Relaxed structures from a DFT study of F on Sb's site in GaSb (F-43m)

They can include metastable forms and reference structures, such as a clean host or a free molecule. Learned potentials proposed many of the starting structures, and made any amorphous part.

A periodic cell (FGa64Sb63), relaxed in r2SCAN+rVV10:
128
Lattice="-12.2093 0 12.2093 0 12.2093 12.2093 -12.2093 12.2093 0" pbc="T T T"
Ga -12.091 11.98 0.117
Ga -9.275 11.988 2.935
Ga -6.088 3.046 3.055
Ga -6.091 9.124 3.067
Ga -15.187 12.278 3.077
Sb -13.478 13.865 4.326
Sb -4.55 4.57 4.57
Sb -7.624 7.597 4.588
Sb -10.749 10.608 4.612
Ga -12.234 12.278 6.036
Ga -15.153 15.231 6.001
Ga -9.158 3.045 6.125
Ga -6.091 6.072 6.121
Ga -9.144 9.123 6.122
Ga -15.257 9.168 6.106
Ga -3.066 9.175 6.115
Ga -18.291 12.23 6.131
Sb -4.582 7.628 7.631
Sb -13.739 10.74 7.588
Sb -7.64 10.692 7.621
Sb -10.683 13.743 7.604
Sb -16.786 13.792 7.633
Sb -13.724 16.786 7.603
Sb -7.642 4.57 7.661
Sb -10.697 7.619 7.658
Ga -3.069 6.078 9.142
Ga -12.212 9.222 9.126
Ga -6.096 9.177 9.146
Ga -15.282 12.233 9.138
Ga -9.162 12.227 9.147
Ga -12.21 15.262 9.14
Ga -9.152 18.276 9.132
Ga -12.222 21.331 9.14
Ga -12.191 3.063 9.216
Ga -15.258 6.127 9.162
Ga -9.148 6.103 9.199
Ga -18.315 9.168 9.166
Ga -21.341 12.28 9.234
Ga -18.417 15.234 9.267
Sb -13.773 7.73 10.646
Sb -7.634 7.67 10.687
Sb -16.831 10.741 10.681
Sb -10.686 10.713 10.683
Sb -4.57 10.687 10.691
Sb -7.622 13.74 10.676
Sb -13.75 13.751 10.671
Sb -16.815 16.787 10.697
Sb -10.682 16.774 10.677
Sb -13.744 19.809 10.677
Sb -10.707 4.613 10.752
Sb -20.094 13.873 10.94
Ga -15.207 3.063 12.232
Ga -6.147 6.106 12.207
Ga -12.26 6.208 12.162
Ga -15.296 9.22 12.209
Ga -9.167 9.188 12.219
Ga -12.217 12.242 12.206
Ga -6.094 12.224 12.214
Ga -18.387 12.279 12.184
Ga -15.281 15.261 12.213
Ga -9.151 15.259 12.209
Ga -12.214 18.291 12.208
Ga -6.071 18.277 12.208
Ga -15.283 21.329 12.2
Ga -9.129 21.272 12.182
Ga -9.674 3.107 12.734
Sb -13.669 4.613 13.714
Sb -16.764 7.619 13.724
Sb -10.684 7.653 13.739
Sb -19.808 10.608 13.671
Sb -13.739 10.713 13.735
Sb -7.624 10.705 13.74
F -22.896 12.445 13.719
Sb -16.82 13.743 13.738
Sb -10.679 13.744 13.743
Sb -4.549 13.742 13.735
Sb -13.744 16.774 13.739
Sb -7.617 16.773 13.737
Sb -10.682 19.803 13.739
Sb -19.905 16.824 13.765
Sb -16.811 19.824 13.755
Sb -13.771 22.815 13.801
Ga -11.686 3.105 14.749
Ga -18.368 15.273 15.245
Ga -15.225 6.103 15.27
Ga -9.106 6.212 15.318
Ga -12.204 9.189 15.257
Ga -6.064 9.22 15.272
Ga -15.276 12.228 15.26
Ga -9.147 12.227 15.275
Ga -12.214 15.259 15.273
Ga -15.29 18.277 15.271
Ga -9.153 18.286 15.269
Ga -12.24 21.272 15.292
Sb -19.974 13.703 16.656
Sb -22.865 16.823 16.728
Sb -13.734 7.668 16.785
Sb -16.8 10.691 16.781
Sb -10.68 10.705 16.798
Sb -13.745 13.739 16.799
Sb -7.616 13.741 16.804
Sb -16.825 16.76 16.798
Sb -10.684 16.773 16.804
Sb -13.766 19.775 16.825
Sb -19.798 19.939 16.831
Sb -16.737 22.952 16.797
Ga -12.214 6.106 18.275
Ga -18.377 12.224 18.254
Ga -12.207 12.224 18.328
Ga -21.385 15.271 18.264
Ga -15.277 15.257 18.331
Ga -18.315 18.332 18.315
Ga -9.15 9.218 18.358
Ga -12.213 18.278 18.352
Sb -13.731 10.687 19.85
Sb -16.788 13.703 19.844
Sb -19.832 16.76 19.805
Sb -22.877 19.824 19.82
Sb -16.788 19.852 19.843
Sb -10.687 13.741 19.873
Sb -13.745 16.76 19.881
Sb -19.833 22.95 19.892
Ga -15.197 12.222 21.434
Ga -18.301 15.259 21.355
Sb -16.748 16.761 22.885
Sb -19.805 19.775 22.863
Sb -22.828 22.815 22.857
Sb -13.6 13.702 23.032

A periodic cell (FGa64Sb63, charge -2), relaxed in r2SCAN+rVV10:
128
Lattice="-12.2093 0 12.2093 0 12.2093 12.2093 -12.2093 12.2093 0" pbc="T T T"
Ga -12.194 9.216 3.03
Ga -3.091 6.105 3.078
Ga -6.1 9.086 3.102
Sb -10.614 10.769 4.48
Sb -4.614 4.573 4.615
Sb -7.652 7.591 4.632
Sb -13.738 13.749 4.579
Ga -12.217 6.139 6.105
Ga -3.08 9.147 6.131
Ga -15.257 9.166 6.101
Ga -9.188 9.189 6.09
Ga -18.313 12.209 6.125
Ga -12.174 12.207 6.066
Ga -6.131 12.219 6.109
Ga -9.151 15.24 6.102
Ga -12.241 18.306 6.141
Ga -9.188 3.03 6.16
Ga -6.154 6.053 6.19
Ga -15.326 15.237 6.162
Sb -10.69 7.646 7.648
Sb -13.735 10.714 7.611
Sb -7.646 10.682 7.642
Sb -10.693 13.737 7.638
Sb -7.706 4.555 7.734
Sb -4.609 7.615 7.663
Sb -16.908 13.761 7.747
Sb -13.776 16.772 7.666
Ga -15.25 6.109 9.15
Ga -12.162 3.163 9.21
Ga -6.144 9.14 9.192
Ga -12.234 9.174 9.153
Ga -21.345 12.18 9.219
Ga -15.287 12.211 9.154
Ga -9.176 12.204 9.173
Ga -3.066 12.221 9.171
Ga -12.231 15.246 9.179
Ga -6.106 15.262 9.158
Ga -15.345 18.258 9.207
Ga -9.161 18.3 9.161
Ga -12.261 21.289 9.151
Ga -9.29 6.052 9.269
Ga -18.549 15.189 9.39
Sb -13.73 7.628 10.688
Sb -7.655 7.595 10.71
Sb -16.796 10.678 10.692
Sb -10.699 10.679 10.704
Sb -4.588 10.68 10.691
Sb -13.771 13.732 10.705
Sb -7.637 13.735 10.689
Sb -10.696 16.78 10.694
Sb -13.791 19.798 10.708
Sb -16.891 16.762 10.76
Sb -10.54 4.373 10.886
Sb -20.194 13.729 11.033
Ga -12.064 0.113 12.103
Ga -12.137 6.062 12.121
Ga -15.271 9.142 12.211
Ga -9.178 9.13 12.23
Ga -18.38 12.183 12.187
Ga -12.239 12.2 12.225
Ga -6.115 12.204 12.223
Ga -15.319 15.239 12.244
Ga -9.174 15.248 12.223
Ga -3.049 15.24 12.207
Ga -12.231 18.298 12.233
Ga -6.112 18.295 12.209
Ga -15.248 21.399 12.24
Ga -9.16 21.361 12.213
Ga -18.425 18.258 12.343
Ga -22.338 13.407 13.169
Sb -20.05 16.582 13.587
Sb -13.79 4.664 13.688
Sb -16.8 7.612 13.744
Sb -7.649 10.678 13.747
Sb -4.586 13.737 13.745
Sb -7.645 16.778 13.749
Sb -10.691 19.834 13.742
Sb -16.805 19.853 13.74
Sb -13.638 22.982 13.659
Sb -10.705 7.603 13.758
Sb -19.787 10.592 13.774
Sb -13.764 10.673 13.758
Sb -16.858 13.717 13.754
Sb -10.707 13.727 13.755
Sb -13.766 16.773 13.753
F -23.244 14.932 14.071
Ga -21.278 12.326 15.111
Ga -18.373 15.373 15.207
Ga -21.28 18.27 15.189
Ga -15.225 24.414 15.226
Ga -12.221 9.145 15.273
Ga -15.303 12.214 15.268
Ga -9.173 12.201 15.283
Ga -6.125 15.248 15.284
Ga -12.233 15.256 15.288
Ga -15.269 18.344 15.272
Ga -9.179 18.302 15.281
Ga -18.31 21.382 15.284
Ga -12.335 3.321 15.384
Sb -13.758 7.625 16.811
Sb -16.81 10.67 16.809
Sb -10.706 10.678 16.812
Sb -13.755 13.716 16.808
Sb -7.654 13.731 16.818
Sb -19.807 13.762 16.769
Sb -16.787 16.797 16.78
Sb -10.697 16.775 16.816
Sb -22.846 16.868 16.842
Sb -19.846 19.836 16.78
Sb -13.717 19.881 16.765
Sb -16.767 22.922 16.785
Ga -15.27 15.277 18.317
Ga -18.31 18.321 18.308
Ga -21.372 21.351 18.316
Ga -12.216 12.213 18.356
Sb -16.795 13.732 19.836
Sb -19.84 16.784 19.835
Sb -13.727 16.799 19.829
Sb -22.908 19.82 19.843
Sb -16.783 19.841 19.838
Sb -19.851 22.884 19.844
Sb -13.756 10.666 19.863
Sb -10.703 13.717 19.909
Ga -18.313 21.361 21.364
Sb -22.93 22.796 22.834
Sb -13.726 13.762 22.852
Sb -16.779 16.781 22.89
Sb -19.843 19.829 22.893

A periodic cell (FGa64Sb63, charge -4), relaxed in r2SCAN+rVV10:
128
Lattice="-12.2093 0 12.2093 0 12.2093 12.2093 -12.2093 12.2093 0" pbc="T T T"
F -11.881 13.807 2.659
Ga -6.052 9.048 3.039
Ga -12.204 9.209 3.045
Ga -6.061 3.035 3.073
Ga -15.139 12.318 3.156
Sb -10.677 10.762 4.546
Sb -13.64 14.032 4.488
Sb -4.542 4.549 4.622
Sb -7.647 7.621 4.604
Ga -12.311 12.319 5.99
Ga -6.11 6.066 6.107
Ga -3.035 9.116 6.09
Ga -15.265 9.159 6.107
Ga -9.211 9.198 6.074
Ga -15.326 15.095 6.165
Sb -10.685 7.638 7.628
Sb -4.585 7.613 7.636
Sb -13.719 10.708 7.59
Sb -7.637 10.682 7.617
Sb -10.692 13.735 7.576
Sb -13.775 16.752 7.591
Sb -7.645 4.557 7.666
Sb -16.899 13.698 7.738
Ga -12.241 9.159 9.146
Ga -9.176 12.23 9.127
Ga -12.225 15.246 9.117
Ga -9.144 18.273 9.131
Ga -12.201 21.252 9.092
Ga -12.206 3.038 9.211
Ga -15.256 6.095 9.173
Ga -9.191 6.095 9.176
Ga -6.109 9.162 9.159
Ga -21.372 12.175 9.201
Ga -15.28 12.165 9.156
Ga -15.264 18.272 9.155
Ga -18.43 15.194 9.27
Sb -10.697 4.594 10.729
Sb -13.729 7.619 10.7
Sb -7.632 7.625 10.687
Sb -16.803 10.658 10.703
Sb -10.679 10.673 10.666
Sb -4.569 10.679 10.691
Sb -13.745 13.716 10.67
Sb -7.625 13.725 10.676
Sb -16.821 16.763 10.693
Sb -10.693 16.764 10.671
Sb -13.763 19.827 10.694
Sb -19.985 13.747 10.827
Ga -15.284 9.114 12.223
Ga -9.176 9.139 12.225
Ga -24.261 12.205 12.188
Ga -18.361 12.175 12.212
Ga -12.223 12.183 12.203
Ga -6.077 12.23 12.23
Ga -15.279 15.234 12.211
Ga -9.155 15.252 12.208
Ga -18.328 18.301 12.241
Ga -12.207 18.306 12.207
Ga -6.074 18.267 12.201
Ga -15.143 3.108 12.298
Ga -12.319 6.024 12.291
Ga -15.231 21.403 12.26
Ga -21.591 15.234 12.437
Ga -22.757 13.459 13.593
Sb -10.675 7.573 13.734
Sb -13.738 10.647 13.743
Sb -7.62 10.675 13.731
Sb -16.815 13.712 13.736
Sb -10.685 13.711 13.734
Sb -19.882 16.805 13.75
Sb -13.743 16.773 13.735
Sb -7.617 16.76 13.749
Sb -16.785 19.847 13.736
Sb -10.688 19.838 13.741
Sb -13.702 22.969 13.727
Sb -16.721 7.511 13.762
Sb -19.786 10.579 13.759
Sb -4.524 13.731 13.75
Sb -13.461 4.307 13.945
Ga -21.353 12.218 15.111
Ga -15.132 5.93 15.192
Ga -12.208 9.092 15.262
Ga -15.277 12.182 15.255
Ga -9.151 12.189 15.275
Ga -18.362 15.249 15.257
Ga -12.215 15.241 15.267
Ga -15.264 18.314 15.27
Ga -9.154 18.304 15.258
Ga -18.304 21.371 15.289
Ga -21.439 18.234 15.378
Sb -23.092 16.51 16.51
Sb -13.731 7.553 16.789
Sb -16.794 10.641 16.786
Sb -10.69 10.651 16.788
Sb -19.873 13.697 16.767
Sb -13.746 13.711 16.795
Sb -7.618 13.716 16.8
Sb -16.801 16.772 16.776
Sb -10.681 16.77 16.795
Sb -19.85 19.831 16.784
Sb -13.722 19.851 16.777
Sb -16.747 22.918 16.768
Ga -21.445 15.32 18.198
Ga -24.345 18.13 18.179
Ga -18.324 12.216 18.286
Ga -12.206 12.184 18.326
Ga -9.159 15.233 18.334
Ga -15.267 15.264 18.318
Ga -18.323 18.308 18.315
Ga -12.216 18.311 18.317
Ga -21.381 21.325 18.333
Ga -18.316 24.37 18.331
Sb -13.738 10.648 19.849
Sb -16.781 13.708 19.832
Sb -19.849 16.741 19.801
Sb -22.918 19.716 19.767
Sb -16.778 19.819 19.838
Sb -10.687 13.712 19.868
Sb -13.723 16.768 19.854
Sb -19.861 22.863 19.858
Ga -15.239 12.22 21.384
Ga -18.301 15.259 21.354
Ga -18.314 21.336 21.369
Sb -22.916 22.776 22.827
Sb -13.714 13.694 22.933
Sb -16.744 16.736 22.906
Sb -19.827 19.786 22.887
Ga -21.346 21.334 24.398

A periodic cell (FGa27Sb26), relaxed in r2SCAN+rVV10:
54
Lattice="9.157 0 -9.157 0 9.157 -9.157 9.157 9.157 0" pbc="T T T"
Ga 12.02 12.074 -18.182
F 10.437 10.314 -17.453
Sb 13.669 13.717 -16.825
Sb 16.811 16.845 -16.782
Ga 9.406 12.017 -15.449
Ga 9.155 6.125 -15.273
Ga 15.252 12.266 -15.285
Ga 6.129 9.204 -15.231
Ga 12.231 9.202 -15.196
Ga 12.21 15.263 -15.241
Sb 7.69 10.753 -13.77
Sb 10.631 13.728 -13.777
Sb 10.644 7.673 -13.73
Sb 13.743 10.76 -13.713
Sb 16.781 13.77 -13.738
Sb 13.745 16.809 -13.747
Ga 9.155 3.093 -12.211
Ga 6.098 6.133 -12.204
Ga 12.207 6.128 -12.201
Ga 9.118 9.198 -12.188
Ga 15.263 9.178 -12.2
Ga 12.185 12.283 -12.203
Sb 7.623 7.644 -10.663
Sb 13.727 7.657 -10.677
Sb 10.691 10.707 -10.684
Sb 16.779 10.736 -10.684
Sb 7.616 13.745 -10.669
Sb 13.749 13.757 -10.666
Sb 10.685 16.775 -10.717
Sb 10.68 4.569 -10.638
Sb 4.513 10.701 -10.635
Ga 6.098 9.191 -9.16
Ga 9.153 12.219 -9.156
Ga 12.197 15.273 -9.161
Ga 6.13 3.106 -9.119
Ga 9.134 6.107 -9.134
Ga 15.26 6.138 -9.149
Ga 12.203 9.183 -9.143
Sb 7.704 4.543 -7.551
Sb 10.687 7.635 -7.625
Sb 4.54 7.68 -7.645
Sb 7.625 10.705 -7.621
Sb 13.751 10.702 -7.627
Sb 10.679 13.746 -7.63
Ga 6.083 6.121 -6.1
Ga 9.162 9.172 -6.11
Ga 12.201 12.209 -6.108
Sb 4.554 4.59 -4.58
Sb 7.616 7.654 -4.589
Sb 10.674 10.698 -4.569
Ga 3.06 0.008 -3.064
Ga 9.119 6.11 -3.064
Ga 6.08 3.081 -3.043
Ga 9.184 9.183 -0.062

A periodic cell (FGa27Sb26, charge -2), relaxed in r2SCAN+rVV10:
54
Lattice="9.157 0 -9.157 0 9.157 -9.157 9.157 9.157 0" pbc="T T T"
Ga 15.29 15.291 -18.275
Ga 9.709 9.369 -17.8
Sb 16.893 16.807 -16.803
F 10.63 12.131 -16.706
Sb 13.786 13.733 -16.697
Ga 11.617 9.466 -15.844
Ga 15.318 18.262 -15.274
Ga 15.163 12.044 -15.178
Ga 18.254 15.188 -15.196
Ga 12.239 15.263 -15.197
Sb 13.516 10.392 -13.915
Sb 10.693 7.662 -13.847
Sb 7.703 10.711 -13.815
Sb 16.759 13.579 -13.702
Sb 10.729 13.745 -13.656
Sb 13.794 16.777 -13.688
Ga 9.16 9.106 -12.27
Ga 12.254 12.061 -12.277
Ga 12.178 6.14 -12.247
Ga 3.069 9.108 -12.151
Ga 15.254 9.261 -12.191
Ga 15.259 15.141 -12.191
Ga 9.176 15.294 -12.149
Sb 10.63 4.566 -10.714
Sb 7.597 7.62 -10.724
Sb 13.746 7.61 -10.692
Sb 10.658 10.639 -10.69
Sb 13.755 13.577 -10.69
Sb 7.625 13.73 -10.663
Sb 4.52 10.711 -10.598
Sb 10.695 16.794 -10.587
Sb 16.972 10.413 -10.473
Ga 9.118 6.1 -9.184
Ga 12.198 9.104 -9.162
Ga 15.33 12.046 -9.178
Ga 12.277 15.192 -9.186
Ga 6.073 9.105 -9.144
Ga 9.15 12.177 -9.138
Ga 12.117 3.188 -9.025
Sb 7.55 4.597 -7.681
Sb 10.678 7.573 -7.619
Sb 4.469 7.687 -7.607
Sb 7.615 10.642 -7.614
Sb 13.724 10.627 -7.61
Sb 10.677 13.725 -7.623
Ga 9.246 3.242 -6.199
Ga 6.04 6.155 -6.118
Ga 9.146 9.098 -6.083
Ga 12.187 12.175 -6.095
Sb 4.558 4.573 -4.583
Sb 7.599 7.611 -4.537
Sb 10.685 10.627 -4.547
Ga 6.107 3.051 -3.059
Ga 9.103 12.055 -2.953

A periodic cell (FGa27Sb26, charge -2), relaxed in r2SCAN+rVV10:
54
Lattice="9.157 0 -9.157 0 9.157 -9.157 9.157 9.157 0" pbc="T T T"
Sb 13.786 13.784 -16.754
Sb 16.766 16.839 -16.765
Ga 9.641 10.986 -15.801
Ga 11.867 9.644 -15.412
Ga 9.131 6.166 -15.204
Ga 15.266 12.22 -15.213
Ga 12.081 15.145 -15.217
Ga 15.151 18.231 -15.201
Sb 10.444 13.503 -13.935
Sb 7.736 10.549 -13.848
Sb 10.72 7.678 -13.721
Sb 13.663 10.726 -13.74
Sb 16.777 13.766 -13.689
Sb 13.608 16.704 -13.694
Ga 12.171 6.077 -12.183
Ga 15.197 9.194 -12.228
Ga 18.267 12.18 -12.179
Ga 12.119 12.3 -12.247
Ga 15.199 15.248 -12.153
Ga 9.252 15.33 -12.22
Ga 9.105 9.043 -12.136
Sb 4.813 10.691 -10.898
Sb 13.699 7.642 -10.685
Sb 10.643 10.681 -10.698
Sb 16.701 10.689 -10.658
Sb 7.678 13.797 -10.704
Sb 10.693 4.484 -10.624
Sb 7.613 7.521 -10.572
Sb 13.64 13.756 -10.639
Sb 10.605 17.003 -10.528
Ga 3.401 12.255 -9.333
Ga 15.284 6.164 -9.163
Ga 6.091 3.143 -9.115
Ga 3.015 6.219 -9.136
Ga 6.096 9.16 -9.143
Ga 12.17 9.175 -9.143
Ga 9.162 12.232 -9.15
Ga 9.127 5.957 -9.039
Ga 9.155 0.417 -8.821
F 2.852 10.746 -8.292
Sb 10.66 7.607 -7.625
Sb 4.438 7.822 -7.584
Sb 7.628 10.708 -7.62
Sb 13.72 10.682 -7.616
Sb 10.655 13.799 -7.609
Sb 7.787 4.334 -7.445
Ga 6.093 6.151 -6.187
Ga 9.137 9.147 -6.094
Ga 12.19 12.228 -6.116
Sb 4.584 4.615 -4.614
Sb 7.597 7.637 -4.568
Sb 10.666 10.699 -4.579
Ga 6.311 3.129 -3.252
Ga 3.028 0.028 -3.01

A periodic cell (FGa27Sb26, charge +2), relaxed in HSE06:
54
Lattice="9.157 0 -9.157 0 9.157 -9.157 9.157 9.157 0" pbc="T T T"
F 10.687 9.717 -16.799
Sb 13.804 13.822 -16.717
Sb 16.82 16.779 -16.696
Sb 10.589 7.62 -13.767
Sb 13.628 10.637 -13.846
Sb 7.603 10.687 -13.71
Sb 16.756 13.674 -13.702
Sb 10.759 13.819 -13.67
Sb 13.762 16.815 -13.709
Ga 12.226 6.181 -12.251
Ga 9.159 9.18 -12.191
Ga 15.267 9.178 -12.208
Ga 12.218 12.156 -12.223
Ga 15.265 15.247 -12.206
Sb 10.618 4.665 -10.751
Sb 7.609 7.659 -10.705
Sb 13.735 7.668 -10.682
Sb 4.597 10.686 -10.709
Sb 10.681 10.693 -10.679
Sb 13.773 13.671 -10.716
Sb 7.646 13.769 -10.668
Sb 10.774 16.77 -10.656
Sb 16.905 10.643 -10.572
Ga 9.159 6.189 -9.159
Ga 15.304 6.178 -9.172
Ga 6.121 9.181 -9.157
Ga 12.212 9.178 -9.158
Ga 9.151 12.209 -9.163
Ga 15.281 12.156 -9.159
Ga 12.239 15.151 -9.186
Ga 0.163 9.033 -9
Sb 7.571 4.66 -7.701
Sb 4.553 7.615 -7.726
Sb 10.685 7.674 -7.631
Sb 7.633 10.693 -7.635
Sb 13.732 10.693 -7.628
Sb 10.682 13.711 -7.634
Ga 2.898 9.03 -6.264
Ga 6.088 0.022 -6.107
Ga 3.057 3.053 -6.102
Ga 6.069 6.174 -6.09
Ga 12.215 6.19 -6.102
Ga 9.156 9.177 -6.106
Ga 6.091 12.158 -6.099
Ga 9.13 15.153 -6.078
Ga 8.862 3.437 -5.801
Sb 4.561 4.614 -4.598
Sb 7.635 7.665 -4.582
Sb 10.686 10.693 -4.585
Ga 6.099 3.134 -3.051
Ga 12.204 9.176 -3.071
Ga 9.143 6.171 -3.015
Ga 9.159 12.161 -3.038
Ga 3.353 3.44 -0.296

A periodic cell (FGa27Sb26, charge +1, net moment 1 μB), relaxed in HSE06:
54
Lattice="9.157 0 -9.157 0 9.157 -9.157 9.157 9.157 0" pbc="T T T"
F 10.678 9.715 -16.811
Sb 13.766 13.796 -16.754
Sb 16.806 16.774 -16.717
Sb 10.609 7.62 -13.757
Sb 7.647 10.709 -13.753
Sb 13.635 10.652 -13.838
Sb 16.763 13.681 -13.708
Sb 10.717 13.796 -13.708
Sb 13.757 16.816 -13.714
Ga 12.233 6.161 -12.234
Ga 9.147 9.181 -12.207
Ga 15.269 9.194 -12.207
Ga 12.207 12.189 -12.236
Ga 15.265 15.251 -12.209
Sb 10.655 4.642 -10.711
Sb 7.612 7.659 -10.703
Sb 13.736 7.673 -10.684
Sb 4.561 10.706 -10.669
Sb 10.683 10.694 -10.692
Sb 13.767 13.681 -10.71
Sb 7.637 13.756 -10.678
Sb 10.753 16.769 -10.668
Sb 16.897 10.656 -10.576
Ga 12.281 3.218 -9.225
Ga 9.15 6.167 -9.166
Ga 15.284 6.155 -9.181
Ga 6.109 9.181 -9.168
Ga 12.208 9.182 -9.154
Ga 9.152 12.207 -9.166
Ga 12.234 15.173 -9.183
Ga 6.136 3.031 -9.148
Ga 0.152 9.051 -9.009
Sb 7.609 4.638 -7.662
Sb 4.561 7.618 -7.707
Sb 10.686 7.663 -7.631
Sb 7.627 10.694 -7.635
Sb 13.743 10.694 -7.628
Sb 10.683 13.712 -7.633
Ga 2.904 9.058 -6.257
Ga 6.104 0.022 -6.095
Ga 3.06 3.051 -6.099
Ga 6.085 6.158 -6.084
Ga 12.221 6.166 -6.094
Ga 9.163 9.181 -6.109
Ga 6.081 12.186 -6.109
Ga 9.134 15.174 -6.082
Ga 9.101 3.21 -6.042
Sb 4.57 4.604 -4.59
Sb 7.633 7.671 -4.581
Sb 10.687 10.694 -4.574
Ga 3.06 0.019 -3.055
Ga 6.101 3.103 -3.055
Ga 0.012 3.032 -3.024
Ga 9.134 6.152 -3.033

A periodic cell (FGa27Sb26), relaxed in HSE06:
54
Lattice="9.157 0 -9.157 0 9.157 -9.157 9.157 9.157 0" pbc="T T T"
F 10.686 9.533 -16.812
Sb 13.694 13.793 -16.795
Sb 16.769 16.75 -16.721
Ga 15.202 12.233 -15.284
Ga 6.164 9.234 -15.223
Sb 7.788 10.84 -13.898
Sb 13.632 10.655 -13.847
Sb 10.695 13.802 -13.774
Sb 10.613 7.596 -13.721
Sb 16.755 13.686 -13.701
Sb 13.776 16.89 -13.694
Ga 9.122 9.242 -12.27
Ga 12.195 12.228 -12.271
Ga 6.106 6.124 -12.212
Ga 12.245 6.138 -12.198
Ga 15.276 9.223 -12.201
Ga 9.187 3.084 -12.142
Ga 3.095 9.236 -12.149
Sb 7.584 7.743 -10.732
Sb 13.742 7.695 -10.681
Sb 10.687 10.709 -10.715
Sb 7.628 13.74 -10.691
Sb 13.773 13.687 -10.719
Sb 10.75 16.747 -10.707
Sb 10.688 4.652 -10.637
Sb 16.915 10.663 -10.561
Sb 4.407 10.848 -10.518
Ga 9.114 6.224 -9.21
Ga 6.043 9.247 -9.2
Ga 9.147 12.2 -9.168
Ga 12.235 15.178 -9.187
Ga 6.169 3.072 -9.135
Ga 12.205 9.207 -9.148
Ga 0.131 8.983 -9.03
Ga 11.823 3.08 -8.773
Sb 4.599 7.595 -7.708
Sb 7.671 4.654 -7.643
Sb 10.686 7.675 -7.63
Sb 7.6 10.709 -7.63
Sb 13.769 10.709 -7.631
Sb 10.684 13.708 -7.633
Ga 9.501 3.109 -6.45
Ga 2.937 8.986 -6.227
Ga 3.063 3.043 -6.094
Ga 6.116 6.137 -6.071
Ga 12.263 6.208 -6.067
Ga 9.172 9.212 -6.112
Ga 9.13 15.178 -6.08
Sb 4.58 4.591 -4.578
Sb 7.637 7.695 -4.579
Sb 10.685 10.711 -4.542
Ga 6.097 3.056 -3.052
Ga 9.127 6.127 -3.066
Ga 6.098 6.127 -0.034

A periodic cell (FGa27Sb26, charge -1, net moment 1 μB), relaxed in HSE06:
54
Lattice="9.157 0 -9.157 0 9.157 -9.157 9.157 9.157 0" pbc="T T T"
Ga 9.565 9.521 -18.207
Ga 15.276 15.28 -18.24
Sb 13.526 13.64 -16.96
Sb 16.938 16.933 -16.891
F 10.833 9.537 -16.202
Ga 15.136 12.261 -15.368
Ga 6.209 9.192 -15.322
Ga 18.279 15.295 -15.305
Sb 13.679 10.686 -13.8
Sb 7.76 10.754 -13.846
Sb 16.716 13.744 -13.834
Sb 13.786 16.853 -13.812
Sb 10.712 13.822 -13.741
Sb 10.673 7.477 -13.612
Ga 18.253 12.277 -12.261
Ga 15.255 15.286 -12.269
Ga 3.123 9.191 -12.239
Ga 9.171 9.179 -12.248
Ga 15.251 9.199 -12.22
Ga 6.115 12.183 -12.169
Ga 12.195 12.22 -12.245
Sb 13.766 7.647 -10.66
Sb 7.569 7.72 -10.742
Sb 10.687 10.701 -10.695
Sb 16.835 10.697 -10.689
Sb 13.745 13.745 -10.732
Sb 7.628 13.766 -10.669
Sb 10.739 16.867 -10.683
Sb 10.639 4.55 -10.641
Sb 4.395 10.79 -10.558
Ga 9.116 6.192 -9.237
Ga 6.032 9.222 -9.198
Ga 12.215 9.178 -9.155
Ga 9.152 12.216 -9.16
Ga 15.285 12.225 -9.207
Ga 12.21 15.253 -9.198
Ga 11.455 2.71 -8.833
Sb 7.656 4.614 -7.684
Sb 4.619 7.578 -7.659
Sb 10.67 7.651 -7.647
Sb 7.589 10.709 -7.646
Sb 13.767 10.714 -7.65
Sb 10.685 13.751 -7.642
Ga 9.377 3.137 -6.293
Ga 12.271 6.125 -6.154
Ga 6.143 6.091 -6.077
Ga 9.159 9.202 -6.128
Ga 12.211 12.214 -6.118
Ga 3.08 8.899 -5.985
Sb 4.606 4.549 -4.567
Sb 7.643 7.671 -4.58
Sb 10.675 10.717 -4.574
Ga 9.157 6.169 -3.01
Ga 3.113 6.019 -2.946

A periodic cell (FGa27Sb26, charge -2), relaxed in HSE06:
54
Lattice="9.157 0 -9.157 0 9.157 -9.157 9.157 9.157 0" pbc="T T T"
Ga 15.207 15.271 -18.236
Ga 11.184 10.245 -17.288
Sb 13.515 13.566 -17.064
Sb 16.864 16.905 -16.89
F 10.026 11.166 -15.89
Ga 15.23 12.394 -15.402
Ga 9.191 6.208 -15.317
Sb 10.77 7.753 -13.848
Sb 13.833 10.764 -13.798
Sb 16.845 13.784 -13.818
Sb 13.77 16.808 -13.823
Sb 10.747 13.825 -13.743
Sb 7.472 10.752 -13.59
Ga 6.17 6.151 -12.29
Ga 9.202 9.211 -12.283
Ga 12.248 12.222 -12.256
Ga 9.275 3.245 -12.195
Ga 12.115 6.129 -12.188
Ga 3.158 9.177 -12.214
Ga 5.869 12.178 -11.975
Sb 16.827 10.765 -10.805
Sb 10.703 16.763 -10.785
Sb 7.714 7.65 -10.743
Sb 13.757 7.65 -10.724
Sb 10.705 10.73 -10.709
Sb 7.578 13.763 -10.671
Sb 13.781 13.781 -10.746
Sb 10.936 4.435 -10.5
Sb 4.279 10.717 -10.359
Ga 9.288 6.087 -9.276
Ga 6.127 9.164 -9.255
Ga 3.091 6.14 -9.197
Ga 12.232 9.172 -9.194
Ga 9.153 12.242 -9.172
Ga 15.286 12.216 -9.215
Sb 7.666 4.619 -7.715
Sb 4.722 7.563 -7.653
Sb 10.696 7.663 -7.652
Sb 7.612 10.716 -7.661
Sb 13.745 10.728 -7.663
Sb 10.708 13.779 -7.662
Ga 6.157 0.05 -6.155
Ga 12.316 6.08 -6.244
Ga 3.257 9.243 -6.239
Ga 3.062 3.085 -6.104
Ga 6.164 6.047 -6.087
Ga 9.193 9.231 -6.132
Ga 8.924 3.292 -5.851
Sb 7.663 7.662 -4.614
Sb 10.714 10.72 -4.552
Sb 4.563 4.604 -4.531
Ga 9.14 6.094 -3.071
Ga 6.12 9.19 -3.091
Ga 0.1 0.126 -0.181
